Relaxed structures: In3AlP3As

In In3AlP3As, a fraction x of the In atoms was replaced by Sb. Every composition used one cell of 8 atoms with 3 of these sites, and the atoms and the lattice relaxed.

In3AlP3As (Amm2), relaxed in PBEsol:
{"group": "Amm2", "cell": {"a": 4.124, "b": 8.224, "c": 11.649}, "sites": [["Al", "2a", 0, 0, 0.9956], ["As", "2b", 0.5, 0, 0.1146], ["In", "2a", 0, 0, 0.5], ["In", "4e", 0.5, 0.2469, 0.7523], ["P", "2b", 0.5, 0, 0.6246], ["P", "4d", 0, 0.2399, 0.8803]]}

In2SbAlP3As (Pm), unstable to distortion according to a learned potential, relaxed in r2SCAN:
{"group": "Pm", "cell": {"a": 6.858, "b": 4.17, "c": 7.736, "beta": 113.43}, "sites": [["Al", "1a", 0.968, 0, 0.001], ["As", "1b", 0.0818, 0.5, 0.9094], ["In", "1a", 0.5251, 0, 0.4998], ["In", "1b", 0.4918, 0.5, 0.0032], ["P", "1a", 0.1123, 0, 0.3317], ["P", "1a", 0.5958, 0, 0.8605], ["P", "1b", 0.659, 0.5, 0.3763], ["Sb", "1b", 0.0663, 0.5, 0.5181]]}

In2SbAlP3As (Pm), unstable to distortion according to a learned potential, relaxed in HSE06:
{"group": "Pm", "cell": {"a": 6.846, "b": 4.159, "c": 7.74, "beta": 113.58}, "sites": [["Al", "1a", 0.9683, 0, 0.0021], ["As", "1b", 0.0796, 0.5, 0.9075], ["In", "1a", 0.5268, 0, 0.5008], ["In", "1b", 0.4901, 0.5, 0.0022], ["P", "1a", 0.1131, 0, 0.3331], ["P", "1a", 0.5954, 0, 0.8606], ["P", "1b", 0.6597, 0.5, 0.3762], ["Sb", "1b", 0.067, 0.5, 0.5176]]}
